Relaxed structures: SrNi4Sn2

The outermost plane of Ni on both faces of a (101) film of SrNi4Sn2 was replaced by Cu, Pd or Pt. The film has 21 atoms in its cell. They relaxed, at the in-plane lattice that an earlier step gave it.

A (101) film of SrNi4Sn2, about 8 Å thick, relaxed in PBEsol:
21
Lattice="6.7107 -0.0001 0 -2.2102 6.3363 0 0 0 20.9147" pbc="T T F"
Ni 5.321 0.232 6.827
Sn 3.038 1.183 7.21
Sr 0.966 4.052 7.323
Ni 0.605 1.05 7.598
Ni 5.163 2.345 8.066
Sn 4.403 4.812 8.184
Ni 2.346 6.312 8.994
Ni -0.286 6.192 9.23
Sn -0.135 1.433 9.975
Ni -0.802 3.93 10.136
Sr 3.268 2.346 10.457
Ni 3.895 5.36 10.779
Sn 1.317 5.168 10.94
Ni 1.359 0.256 11.684
Ni 0.606 2.781 11.921
Sn 5.223 4.23 12.73
Ni 2.644 4.135 12.849
Ni 0.712 5.74 13.317
Sr 5.638 0.734 13.591
Sn 2.247 1.745 13.704
Ni 0.597 3.588 14.088

A (101) film of SrNi4Sn2, about 8 Å thick, relaxed in r2SCAN:
21
Lattice="6.7107 -0.0001 0 -2.2102 6.3363 0 0 0 20.9147" pbc="T T F"
Ni 5.341 0.226 6.798
Sn 3.049 1.167 7.166
Sr 0.973 4.042 7.218
Ni 0.618 1.035 7.587
Ni 5.166 2.335 8.043
Sn 4.415 4.8 8.169
Ni 2.355 6.295 8.965
Ni -0.277 6.186 9.222
Sn -0.126 1.444 9.965
Ni -0.792 3.938 10.148
Sr 3.268 2.345 10.457
Ni 3.899 5.373 10.767
Sn 1.325 5.181 10.95
Ni 1.351 0.263 11.693
Ni 0.587 2.784 11.949
Sn 5.208 4.237 12.746
Ni 2.634 4.134 12.872
Ni 0.694 5.748 13.327
Sr 5.626 0.737 13.696
Sn 2.228 1.75 13.748
Ni 0.585 3.605 14.117

A (101) film of SrNi4Sn2, about 8 Å thick, with Cu for the outermost Ni, relaxed in PBEsol:
21
Lattice="6.7107 -0.0001 0 -2.2102 6.3363 0 0 0 20.2621" pbc="T T F"
Cu 5.237 0.311 6.314
Sn 2.93 1.221 6.908
Sr 0.922 4.041 7.01
Ni 0.496 0.989 7.351
Ni 5.1 2.374 7.744
Sn 4.408 4.817 7.87
Ni 4.606 0.014 8.577
Ni -0.263 6.196 8.921
Sn -0.144 1.499 9.697
Ni -0.783 3.967 9.859
Sr 3.271 2.35 10.131
Ni 3.923 5.391 10.403
Sn 1.383 5.182 10.565
Ni 1.356 0.279 11.341
Ni 0.627 2.841 11.685
Sn 5.227 4.236 12.392
Ni 2.692 4.085 12.518
Ni 0.69 5.617 12.912
Sr 5.642 0.688 13.252
Sn 2.318 1.656 13.354
Cu 0.699 3.535 13.948

A (101) film of SrNi4Sn2, about 8 Å thick, with Cu for the outermost Ni, relaxed in r2SCAN:
21
Lattice="6.7107 -0.0001 0 -2.2102 6.3363 0 0 0 20.2621" pbc="T T F"
Cu 5.254 0.296 6.276
Sn 2.937 1.192 6.857
Sr 0.933 4.023 6.915
Ni 0.502 0.965 7.345
Ni 5.095 2.36 7.714
Sn 4.425 4.8 7.854
Ni 4.624 0.006 8.548
Ni -0.248 6.194 8.915
Sn -0.133 1.524 9.685
Ni -0.766 3.989 9.882
Sr 3.273 2.352 10.131
Ni 3.938 5.414 10.38
Sn 1.403 5.2 10.577
Ni 1.349 0.293 11.347
Ni 0.612 2.855 11.714
Sn 5.205 4.246 12.408
Ni 2.68 4.076 12.548
Ni 0.665 5.615 12.917
Sr 5.621 0.693 13.347
Sn 2.288 1.653 13.405
Cu 0.679 3.546 13.987

A (101) film of SrNi4Sn2, about 8 Å thick, with Pd for the outermost Ni, relaxed in PBEsol:
21
Lattice="6.7107 -0.0001 0 -2.2102 6.3363 0 0 0 20.2621" pbc="T T F"
Pd 5.216 0.145 6.201
Sn 2.959 1.244 6.924
Sr 0.949 4.093 6.981
Ni 0.524 1.04 7.328
Ni 5.126 2.36 7.756
Sn 4.397 4.82 7.872
Ni 4.614 0.028 8.627
Ni -0.284 6.209 8.91
Sn -0.128 1.479 9.7
Ni -0.788 3.949 9.808
Sr 3.279 2.361 10.131
Ni 3.908 5.381 10.454
Sn 1.358 5.19 10.562
Ni 1.375 0.264 11.352
Ni 0.637 2.853 11.635
Sn 5.233 4.226 12.39
Ni 2.67 4.105 12.507
Ni 0.729 5.661 12.935
Sr 5.682 0.731 13.281
Sn 2.33 1.69 13.338
Pd 0.549 3.46 14.061

A (101) film of SrNi4Sn2, about 8 Å thick, with Pd for the outermost Ni, relaxed in r2SCAN:
21
Lattice="6.7107 -0.0001 0 -2.2102 6.3363 0 0 0 20.2621" pbc="T T F"
Pd 5.222 0.134 6.143
Sn 2.957 1.229 6.889
Sr 0.957 4.083 6.894
Ni 0.517 1.019 7.325
Ni 5.121 2.353 7.733
Sn 4.411 4.809 7.856
Ni 4.634 0.02 8.592
Ni -0.275 6.207 8.904
Sn -0.119 1.5 9.698
Ni -0.775 3.965 9.825
Sr 3.281 2.363 10.131
Ni 3.919 5.398 10.437
Sn 1.375 5.206 10.564
Ni 1.371 0.272 11.358
Ni 0.623 2.87 11.67
Sn 5.218 4.236 12.406
Ni 2.666 4.097 12.529
Ni 0.712 5.647 12.937
Sr 5.67 0.735 13.369
Sn 2.316 1.684 13.373
Pd 0.536 3.462 14.119

A (101) film of SrNi4Sn2, about 8 Å thick, with Pt for the outermost Ni, relaxed in PBEsol:
21
Lattice="6.7107 -0.0001 0 -2.2102 6.3363 0 0 0 20.2621" pbc="T T F"
Pt 5.251 0.119 6.309
Sn 2.989 1.267 6.892
Sr 0.967 4.118 6.914
Ni 0.586 1.056 7.257
Ni 5.165 2.337 7.73
Sn 4.421 4.789 7.885
Ni 4.545 0.006 8.683
Ni -0.289 6.201 8.892
Sn -0.118 1.444 9.651
Ni -0.785 3.929 9.824
Sr 3.276 2.357 10.131
Ni 3.888 5.377 10.439
Sn 1.322 5.188 10.611
Ni 1.369 0.257 11.37
Ni 0.639 2.78 11.579
Sn 5.196 4.239 12.377
Ni 2.635 4.134 12.532
Ni 0.724 5.725 13.005
Sr 5.699 0.756 13.349
Sn 2.342 1.727 13.37
Pt 0.513 3.484 13.954

A (101) film of SrNi4Sn2, about 8 Å thick, with Pt for the outermost Ni, relaxed in r2SCAN:
21
Lattice="6.7107 -0.0001 0 -2.2102 6.3363 0 0 0 20.2621" pbc="T T F"
Pt 5.265 0.101 6.266
Sr 0.97 4.107 6.802
Sn 2.998 1.254 6.851
Ni 0.594 1.04 7.248
Ni 5.166 2.327 7.707
Sn 4.436 4.778 7.867
Ni 2.346 6.326 8.653
Ni -0.279 6.196 8.883
Sn -0.106 1.462 9.642
Ni -0.774 3.944 9.843
Sr 3.277 2.358 10.131
Ni 3.898 5.392 10.419
Sn 1.335 5.205 10.62
Ni 1.361 0.264 11.379
Ni 0.62 2.786 11.609
Sn 5.181 4.25 12.395
Ni 2.626 4.132 12.555
Ni 0.705 5.727 13.014
Sn 2.327 1.731 13.411
Sr 5.688 0.755 13.46
Pt 0.491 3.492 13.996
